Relaxed structures: AlGa3N2P2

In AlGa3N2P2, one P atom in 8 (next to 4 Ga) was replaced by S or As. All runs used one cell of 32 atoms, in which the atoms and the lattice relaxed.

S substituting for P (next to 4 Ga) in AlGa3N2P2 (Pm), 1 in 8, relaxed in PBEsol (Quantum ESPRESSO):
32
Lattice="0 6.1612 5.5855 0 -6.2388 5.6693 6.8985 -0.0388 5.6274" pbc="T T T"
Al 1.726 -0.321 2.648
Ga 0 2.314 3.062
N 0 0.37 3.398
N 3.449 0.35 3.425
Ga 0 -6.02 5.496
Ga 0 0.284 5.453
Ga 3.452 0.281 5.457
Ga 1.753 -2.329 5.822
Ga 1.739 3.836 5.782
N 1.711 -0.443 6.334
N 5.178 -0.445 6.328
P 3.47 2.449 6.345
P 0 2.457 6.32
S 0 -3.774 6.376
P 3.428 -3.751 6.387
Al 1.727 -0.351 8.28
Al 5.172 -0.359 8.276
Ga 0 2.249 8.609
Ga 3.434 2.254 8.638
Ga 3.464 -3.946 8.68
N 0 0.318 9.076
N 3.449 0.311 9.053
P 1.706 3.657 9.14
P 5.157 3.663 9.115
P 1.742 -2.537 9.157
P 5.192 -2.543 9.181
Ga 3.447 0.243 11.084
Ga 5.146 -2.368 11.449
Ga 5.16 3.797 11.41
N 1.721 -0.484 11.955
N 5.188 -0.481 11.961
Al 5.171 -0.389 13.907

As substituting for P (next to 4 Ga) in AlGa3N2P2 (Pm), 1 in 8, relaxed in PBEsol (Quantum ESPRESSO):
32
Lattice="0 6.1569 5.6301 0 -6.2093 5.6869 6.9261 -0.0262 5.6585" pbc="T T T"
Al 1.73 -0.31 2.658
Ga 0 2.291 3.085
N 3.463 0.358 3.443
N 0 0.346 3.466
Ga 0 -5.936 5.491
Ga 0 0.299 5.5
Ga 3.475 0.309 5.482
Ga 1.775 -2.303 5.836
Ga 1.735 3.833 5.843
As 0 -3.724 6.416
P 3.461 -3.721 6.41
N 1.747 -0.413 6.36
N 5.193 -0.444 6.36
P 0 2.463 6.392
P 3.465 2.462 6.381
Al 1.736 -0.34 8.312
Al 5.196 -0.336 8.316
Ga 3.456 -3.914 8.692
Ga 0 2.265 8.681
Ga 3.47 2.269 8.664
N 0 0.318 9.085
N 3.463 0.331 9.101
P 1.737 -2.524 9.242
P 5.189 -2.529 9.214
P 1.737 3.654 9.185
P 5.189 3.659 9.214
Ga 3.451 0.283 11.141
Ga 5.151 -2.329 11.495
Ga 5.191 3.807 11.501
N 1.733 -0.47 12.019
N 5.179 -0.44 12.018
Al 5.19 -0.366 13.97
